Relaxed structures: Hf3Cr2In3

In Hf3Cr2In3, the spins of the Cr atoms were started parallel, alternating in sign from one plane of Cr to the next, or absent. Indices refer to the conventional cell of the ordered crystal (Immm). On the tetragonal axes of the simpler crystal in which In and Hf aren't told apart, (001) is of the type {001}, (010) is of the type {110} and (110) is of the type {100}. The atoms, the lattice and the sizes of the moments relaxed in each state.

Hf3Cr2In3 (Immm), spins ferromagnetic, relaxed in PBEsol:
{"group": "Immm", "cell": {"a": 4.288, "b": 4.34, "c": 16.081}, "sites": [["Cr", "4i", 0, 0, 0.2465], ["Hf", "2a", 0, 0, 0], ["Hf", "4j", 0, 0.5, 0.1409], ["In", "2c", 0, 0, 0.5], ["In", "4j", 0, 0.5, 0.357]]}

Hf3Cr2In3 (Immm), spins alternating (001) planes, relaxed in PBEsol:
{"group": "Immm", "cell": {"a": 4.346, "b": 4.348, "c": 15.771}, "sites": [["Cr", "4i", 0, 0, 0.2456], ["Hf", "2a", 0, 0, 0], ["Hf", "4j", 0, 0.5, 0.1415], ["In", "2c", 0, 0, 0.5], ["In", "4j", 0, 0.5, 0.3564]]}

Hf3Cr2In3 (Immm), spins alternating (010) planes, relaxed in PBEsol:
{"group": "Immm", "cell": {"a": 4.292, "b": 4.302, "c": 16.283}, "sites": [["Cr", "4i", 0, 0, 0.2473], ["Hf", "2a", 0, 0, 0], ["Hf", "4j", 0, 0.5, 0.1396], ["In", "2c", 0, 0, 0.5], ["In", "4j", 0, 0.5, 0.359]]}

Hf3Cr2In3 (started in Immm), spins alternating (110) planes, relaxed in PBEsol:
{"group": "C2/m", "cell": {"a": 6.067, "b": 16.155, "c": 4.295, "beta": 134.87}, "sites": [["Cr", "4g", 0, 0.2463, 0], ["Hf", "2a", 0, 0, 0], ["Hf", "4h", 0, 0.1409, 0.5], ["In", "2b", 0, 0.5, 0], ["In", "4h", 0, 0.3578, 0.5]]}

Hf3Cr2In3 (Immm), no spin, relaxed in PBEsol:
{"group": "Immm", "cell": {"a": 4.365, "b": 4.443, "c": 15.105}, "sites": [["Cr", "4i", 0, 0, 0.243], ["Hf", "2a", 0, 0, 0], ["Hf", "4j", 0, 0.5, 0.3564], ["In", "2c", 0, 0, 0.5], ["In", "4j", 0, 0.5, 0.1453]]}
